Relaxed structures: CSe2

In CSe2, every Se atom was replaced by O, S or Te. Each began in the structure of CSe2, and the atoms and the lattice relaxed within its symmetry.

CSe2 (Cmce), relaxed in LDA (VASP) (doubtful: it relaxed to a cell whose proportions differ from the given one's by over 8%):
{"group": "Cmce", "cell": {"a": 6.046, "b": 5.499, "c": 8.859}, "sites": [["C", "4a", 0, 0, 0], ["Se", "8f", 0, 0.2201, 0.1347]]}

CO2 (Cmce), unstable to distortion according to a learned potential, relaxed in LDA (VASP):
{"group": "Cmce", "cell": {"a": 5.1, "b": 4.62, "c": 6.166}, "sites": [["C", "4a", 0, 0, 0], ["O", "8f", 0, 0.2057, 0.11]]}

CS2 (Cmce), relaxed in LDA (VASP) (doubtful: it relaxed to a cell whose proportions differ from the given one's by over 8%):
{"group": "Cmce", "cell": {"a": 5.666, "b": 5.216, "c": 8.869}, "sites": [["C", "4a", 0, 0, 0], ["S", "8f", 0, 0.1968, 0.131]]}
